Relaxed structures: ZnS

The amount of Ga in ZnS was varied, by putting it in place of one Zn atom (site 1 of 2) in cells of 32 and 8 atoms. In each cell the atoms and the lattice relaxed.

Ga substituting for Zn (site 1 of 2) in ZnS (P63mc), 6.25% Ga, relaxed in PBE (Quantum ESPRESSO):
{"group": "P3m1", "cell": {"a": 7.727, "c": 12.629}, "sites": [["Ga", "1a", 0, 0, 0.2533], ["S", "1a", 0, 0, 0.0567], ["S", "1b", "1/3", "2/3", 0.5656], ["S", "1c", "2/3", "1/3", 0.3119], ["S", "1c", "2/3", "1/3", 0.8122], ["S", "3d", 0.1666, 0.3332, 0.8119], ["S", "3d", 0.1732, 0.3463, 0.3154], ["S", "3d", 0.3336, 0.1668, 0.5621], ["S", "3d", 0.5, 0, 0.0616], ["Zn", "1b", "1/3", "2/3", 0.7515], ["Zn", "1c", "2/3", "1/3", 0.4997], ["Zn", "1c", "2/3", "1/3", 0.9991], ["Zn", "3d", 0.1674, 0.3348, 0.9981], ["Zn", "3d", 0.1679, 0.3359, 0.5026], ["Zn", "3d", 0.3336, 0.1668, 0.7498], ["Zn", "3d", 0.5006, 0.0011, 0.2485]]}

Ga substituting for Zn (site 1 of 2) in ZnS (P63mc), 25% Ga, relaxed in PBE (Quantum ESPRESSO):
8
Lattice="1.9489 -3.3756 0 -3.8978 0 0 0 0 -12.9907" pbc="T T T"
Zn 0 0 -12.863
S 0 0 -10.503
Zn -1.949 -1.125 -9.745
S -1.949 -1.125 -7.37
Zn 0 0 -6.623
S 0 0 -4.229
Ga 0 -2.25 -3.226
S 0 -2.25 -0.652
